Crystal record: YCoAgB2 (I-4m2)

This crystal was derived from ErCoCuB2 (I-4m2; itself made from ErCo2B2 by substitution) by replacing Cu by Ag, then replacing Er by Y.

PBEsol: plane-wave DFT (VASP), gave the structure
PET-OMat-S: machine-learned potential, relaxed for itself
r2SCAN: meta-GGA DFT (VASP), at the PBEsol geometry

Computing times, on virtual CPUs of a shared server
Method | k-points | One run
PBEsol (VASP) | 10×10×10 | 77 s on 4 CPUs
r2SCAN (VASP) | 10×10×10 | 4.6 min on 4 CPUs
PET-OMat-S | n/a | under 1 s on 1 CPU
One run is the wall time to compute the 5-atom cell from scratch, at fixed geometry with those k-points, plus any analysis of its bands, orbitals and charges, which differs between methods.

The density of states is a broadened average over interpolated bands, and can be 20% or more from the value at the Fermi level itself. Bulk YCoAgB2 was computed with parallel spins. At its relaxed geometry under PBEsol, the lower of two antiparallel starts ends within 15 meV per magnetic atom, so the true order is left open.

The crystal is tetragonal (I-4m2). Its primitive cell in extended XYZ format, in Å:
5
Lattice="-3.685 0 0 0 3.685 0 1.8425 -1.8425 -4.5376" pbc="T T T"
B -1.843 1.843 -0.88
B 0 0 -3.657
Co 0 1.843 -2.269
Ag -1.843 0 -2.269
Y 0 0 0

At 0 K, PET-OMat-S finds no imaginary vibration in a supercell of 40 atoms.

Formation energy (eV/atom): PBEsol gives −0.127, PET-OMat-S gives −0.076
Spin moment per atom (μB): PBEsol gives 0.10, r2SCAN gives 0.24
Volume per atom (Å³): PBEsol gives 12.32, PET-OMat-S gives 12.79
Bulk modulus (GPa): PET-OMat-S gives 151
Density of states at E_F (states/eV per atom): PBEsol gives 0.71, r2SCAN gives 0.55

It has no band gap in PBEsol.